Relaxed structures: PtNiSi2

Hydrostatic pressure was applied to PtNiSi2. The atoms and the lattice relaxed at each pressure.

PtNiSi2 (Pmc21), relaxed in optB86b-vdW (VASP):
{"group": "Pmc2_1", "cell": {"a": 3.465, "b": 5.837, "c": 5.397}, "sites": [["Ni", "2b", 0.5, 0.4484, 0.4951], ["Pt", "2a", 0, 0.0693, 0.4996], ["Si", "2a", 0, 0.3543, 0.1813], ["Si", "2b", 0.5, 0.1881, 0.8241]]}

PtNiSi2 (Pmc21), at 5 GPa, relaxed in PBEsol (our DFT code):
{"group": "Pmc2_1", "cell": {"a": 3.419, "b": 5.731, "c": 5.306}, "sites": [["Ni", "2b", 0.5, 0.445, 0.4923], ["Pt", "2a", 0, 0.0701, 0.5017], ["Si", "2a", 0, 0.3566, 0.1792], ["Si", "2b", 0.5, 0.1889, 0.8268]]}

PtNiSi2 (Pmc21), at 5 GPa, relaxed in optB86b-vdW (VASP):
{"group": "Pmc2_1", "cell": {"a": 3.433, "b": 5.783, "c": 5.353}, "sites": [["Ni", "2b", 0.5, 0.4465, 0.4934], ["Pt", "2a", 0, 0.0699, 0.501], ["Si", "2a", 0, 0.3551, 0.1799], ["Si", "2b", 0.5, 0.189, 0.8258]]}

PtNiSi2 (Pmc21), at 5 GPa, relaxed in r2SCAN (our DFT code):
{"group": "Pmc2_1", "cell": {"a": 3.423, "b": 5.761, "c": 5.323}, "sites": [["Ni", "2b", 0.5, 0.4473, 0.4948], ["Pt", "2a", 0, 0.069, 0.5001], ["Si", "2a", 0, 0.3538, 0.179], ["Si", "2b", 0.5, 0.1899, 0.8262]]}

PtNiSi2 (Pmc21), at 5 GPa, relaxed in PBE (SIESTA):
{"group": "Pmc2_1", "cell": {"a": 3.444, "b": 5.83, "c": 5.37}, "sites": [["Ni", "2b", 0.5, 0.4458, 0.4928], ["Pt", "2a", 0, 0.0698, 0.5013], ["Si", "2a", 0, 0.3539, 0.1778], ["Si", "2b", 0.5, 0.1896, 0.8281]]}

PtNiSi2 (Pmc21), at 10 GPa, relaxed in PBEsol (our DFT code):
{"group": "Pmc2_1", "cell": {"a": 3.393, "b": 5.688, "c": 5.269}, "sites": [["Ni", "2b", 0.5, 0.4437, 0.491], ["Pt", "2a", 0, 0.0705, 0.5028], ["Si", "2a", 0, 0.3573, 0.1782], ["Si", "2b", 0.5, 0.1896, 0.8281]]}

PtNiSi2 (Pmc21), at 10 GPa, relaxed in optB86b-vdW (VASP):
{"group": "Pmc2_1", "cell": {"a": 3.405, "b": 5.737, "c": 5.313}, "sites": [["Ni", "2b", 0.5, 0.445, 0.4919], ["Pt", "2a", 0, 0.0703, 0.5021], ["Si", "2a", 0, 0.3558, 0.1788], ["Si", "2b", 0.5, 0.1898, 0.8272]]}

PtNiSi2 (Pmc21), at 10 GPa, relaxed in r2SCAN (our DFT code):
{"group": "Pmc2_1", "cell": {"a": 3.396, "b": 5.717, "c": 5.285}, "sites": [["Ni", "2b", 0.5, 0.4458, 0.4933], ["Pt", "2a", 0, 0.0694, 0.5012], ["Si", "2a", 0, 0.3547, 0.1781], ["Si", "2b", 0.5, 0.1906, 0.8275]]}

PtNiSi2 (Pmc21), at 10 GPa, relaxed in PBE (SIESTA):
{"group": "Pmc2_1", "cell": {"a": 3.412, "b": 5.78, "c": 5.334}, "sites": [["Ni", "2b", 0.5, 0.4439, 0.4914], ["Pt", "2a", 0, 0.0705, 0.5025], ["Si", "2a", 0, 0.3547, 0.1767], ["Si", "2b", 0.5, 0.1904, 0.8294]]}

PtNiSi2 (Pmc21), at 15 GPa, relaxed in PBEsol (our DFT code):
{"group": "Pmc2_1", "cell": {"a": 3.37, "b": 5.649, "c": 5.236}, "sites": [["Ni", "2b", 0.5, 0.4424, 0.4899], ["Pt", "2a", 0, 0.0708, 0.5036], ["Si", "2a", 0, 0.3581, 0.1773], ["Si", "2b", 0.5, 0.1902, 0.8292]]}

PtNiSi2 (Pmc21), at 15 GPa, relaxed in optB86b-vdW (VASP):
{"group": "Pmc2_1", "cell": {"a": 3.379, "b": 5.696, "c": 5.278}, "sites": [["Ni", "2b", 0.5, 0.4436, 0.4907], ["Pt", "2a", 0, 0.0707, 0.503], ["Si", "2a", 0, 0.3565, 0.1778], ["Si", "2b", 0.5, 0.1905, 0.8285]]}

PtNiSi2 (Pmc21), at 15 GPa, relaxed in r2SCAN (our DFT code):
{"group": "Pmc2_1", "cell": {"a": 3.372, "b": 5.679, "c": 5.251}, "sites": [["Ni", "2b", 0.5, 0.4445, 0.4921], ["Pt", "2a", 0, 0.0698, 0.5021], ["Si", "2a", 0, 0.3554, 0.1772], ["Si", "2b", 0.5, 0.1913, 0.8286]]}

PtNiSi2 (Pmc21), at 15 GPa, relaxed in PBE (SIESTA):
{"group": "Pmc2_1", "cell": {"a": 3.392, "b": 5.733, "c": 5.294}, "sites": [["Ni", "2b", 0.5, 0.4427, 0.4901], ["Pt", "2a", 0, 0.0707, 0.5036], ["Si", "2a", 0, 0.3556, 0.1757], ["Si", "2b", 0.5, 0.1908, 0.8306]]}
